Relaxed structures: CuGeO3

In CuGeO3, one Ge atom in 8 was replaced by Ag or Pt. All runs used one cell of 40 atoms, in which the atoms and the lattice relaxed.

Ag substituting for Ge in CuGeO3 (Pmma), 1 in 8, spin-polarized, not the ground state, relaxed in r2SCAN+D3(BJ):
{"group": "Amm2", "cell": {"a": 8.172, "b": 11.77, "c": 9.665}, "sites": [["Ag", "2a", 0, 0, 0.1164], ["Cu", "8f", 0.2349, 0.1275, 0.367], ["Cu", "8f", 0.2482, 0.1235, 0.8703], ["Ge", "2a", 0, 0, 0.5834], ["Ge", "2b", 0.5, 0, 0.1587], ["Ge", "2b", 0.5, 0, 0.6513], ["Ge", "4d", 0, 0.2434, 0.1012], ["Ge", "4e", 0.5, 0.2494, 0.6571], ["O", "4c", 0.1758, 0, 0.4812], ["O", "4c", 0.1771, 0, 0.9668], ["O", "4c", 0.3217, 0, 0.2576], ["O", "4c", 0.3269, 0, 0.7609], ["O", "4d", 0, 0.1218, 0.6862], ["O", "4d", 0, 0.1532, 0.2424], ["O", "4e", 0.5, 0.1254, 0.5528], ["O", "4e", 0.5, 0.1256, 0.0564], ["O", "8f", 0.1738, 0.2416, 0.9893], ["O", "8f", 0.3278, 0.2465, 0.7646]]}

Ag substituting for Ge in CuGeO3 (Pmma), 1 in 8, spin-polarized, not the ground state, relaxed in rVV10:
{"group": "Amm2", "cell": {"a": 8.307, "b": 12.037, "c": 9.826}, "sites": [["Ag", "2a", 0, 0, 0.1166], ["Cu", "8f", 0.2367, 0.1272, 0.3675], ["Cu", "8f", 0.2497, 0.1236, 0.8714], ["Ge", "2a", 0, 0, 0.5836], ["Ge", "2b", 0.5, 0, 0.1586], ["Ge", "2b", 0.5, 0, 0.6524], ["Ge", "4d", 0, 0.245, 0.1], ["Ge", "4e", 0.5, 0.2496, 0.6577], ["O", "4c", 0.1777, 0, 0.4813], ["O", "4c", 0.1791, 0, 0.968], ["O", "4c", 0.3198, 0, 0.2572], ["O", "4c", 0.3247, 0, 0.7609], ["O", "4d", 0, 0.1213, 0.6871], ["O", "4d", 0, 0.1527, 0.2391], ["O", "4e", 0.5, 0.1253, 0.5529], ["O", "4e", 0.5, 0.1256, 0.0558], ["O", "8f", 0.1761, 0.2436, 0.9889], ["O", "8f", 0.3259, 0.2472, 0.7643]]}

Ag substituting for Ge in CuGeO3 (Pmma), 1 in 8, spin-polarized, not the ground state, relaxed in r2SCAN+rVV10:
{"group": "Amm2", "cell": {"a": 8.129, "b": 11.775, "c": 9.653}, "sites": [["Ag", "2a", 0, 0, 0.1175], ["Cu", "8f", 0.2353, 0.1275, 0.3674], ["Cu", "8f", 0.2482, 0.1235, 0.8703], ["Ge", "2a", 0, 0, 0.5847], ["Ge", "2b", 0.5, 0, 0.1574], ["Ge", "2b", 0.5, 0, 0.65], ["Ge", "4d", 0, 0.2434, 0.1023], ["Ge", "4e", 0.5, 0.2494, 0.6558], ["O", "4c", 0.1768, 0, 0.4822], ["O", "4c", 0.1777, 0, 0.9674], ["O", "4c", 0.321, 0, 0.2568], ["O", "4c", 0.3262, 0, 0.7602], ["O", "4d", 0, 0.1219, 0.6876], ["O", "4d", 0, 0.1531, 0.2436], ["O", "4e", 0.5, 0.1254, 0.5512], ["O", "4e", 0.5, 0.1256, 0.0548], ["O", "8f", 0.1747, 0.2416, 0.9901], ["O", "8f", 0.3273, 0.2465, 0.7639]]}

Pt substituting for Ge in CuGeO3 (Pmma), 1 in 8, spin-polarized, not the ground state, relaxed in r2SCAN+D3(BJ):
{"group": "Amm2", "cell": {"a": 7.926, "b": 12.005, "c": 9.79}, "sites": [["Cu", "8f", 0.2438, 0.1245, 0.8776], ["Cu", "8f", 0.2512, 0.126, 0.3695], ["Ge", "2a", 0, 0, 0.5847], ["Ge", "2b", 0.5, 0, 0.1498], ["Ge", "2b", 0.5, 0, 0.6629], ["Ge", "4d", 0, 0.2406, 0.5876], ["Ge", "4e", 0.5, 0.2482, 0.6559], ["O", "4c", 0.1783, 0, 0.4799], ["O", "4c", 0.1796, 0, 0.9953], ["O", "4c", 0.3183, 0, 0.2542], ["O", "4c", 0.321, 0, 0.7679], ["O", "4d", 0, 0.1184, 0.6887], ["O", "4d", 0, 0.1526, 0.2034], ["O", "4e", 0.5, 0.1222, 0.56], ["O", "4e", 0.5, 0.1269, 0.0558], ["O", "8f", 0.1793, 0.2474, 0.4847], ["O", "8f", 0.3234, 0.2475, 0.7616], ["Pt", "2a", 0, 0, 0.1316]]}

Pt substituting for Ge in CuGeO3 (Pmma), 1 in 8, spin-polarized, not the ground state, relaxed in rVV10 (doubtful):
{"group": "Amm2", "cell": {"a": 8.212, "b": 12.231, "c": 9.869}, "sites": [["Cu", "8f", 0.2475, 0.1256, 0.8788], ["Cu", "8f", 0.2505, 0.125, 0.3692], ["Ge", "2a", 0, 0, 0.5838], ["Ge", "2b", 0.5, 0, 0.151], ["Ge", "2b", 0.5, 0, 0.6667], ["Ge", "4d", 0, 0.2416, 0.5862], ["Ge", "4e", 0.5, 0.2492, 0.6578], ["O", "4c", 0.1704, 0, 0.9839], ["O", "4c", 0.1786, 0, 0.4802], ["O", "4c", 0.3196, 0, 0.2543], ["O", "4c", 0.3229, 0, 0.7754], ["O", "4d", 0, 0.1189, 0.6881], ["O", "4d", 0, 0.1517, 0.2043], ["O", "4e", 0.5, 0.1218, 0.5618], ["O", "4e", 0.5, 0.1266, 0.054], ["O", "8f", 0.1791, 0.247, 0.4838], ["O", "8f", 0.3236, 0.2488, 0.7624], ["Pt", "2a", 0, 0, 0.1299]]}

Pt substituting for Ge in CuGeO3 (Pmma), 1 in 8, spin-polarized, not the ground state, relaxed in r2SCAN+rVV10:
{"group": "Amm2", "cell": {"a": 7.854, "b": 12.018, "c": 9.793}, "sites": [["Cu", "8f", 0.2436, 0.1244, 0.8776], ["Cu", "8f", 0.2512, 0.1261, 0.3696], ["Ge", "2a", 0, 0, 0.5862], ["Ge", "2b", 0.5, 0, 0.1483], ["Ge", "2b", 0.5, 0, 0.6613], ["Ge", "4d", 0, 0.2406, 0.589], ["Ge", "4e", 0.5, 0.2481, 0.6546], ["O", "4c", 0.1797, 0, 0.4809], ["O", "4c", 0.1806, 0, 0.9957], ["O", "4c", 0.3165, 0, 0.2533], ["O", "4c", 0.3197, 0, 0.767], ["O", "4d", 0, 0.1185, 0.69], ["O", "4d", 0, 0.1525, 0.2046], ["O", "4e", 0.5, 0.1222, 0.5585], ["O", "4e", 0.5, 0.1269, 0.0546], ["O", "8f", 0.1807, 0.2474, 0.4856], ["O", "8f", 0.3222, 0.2474, 0.7609], ["Pt", "2a", 0, 0, 0.1326]]}
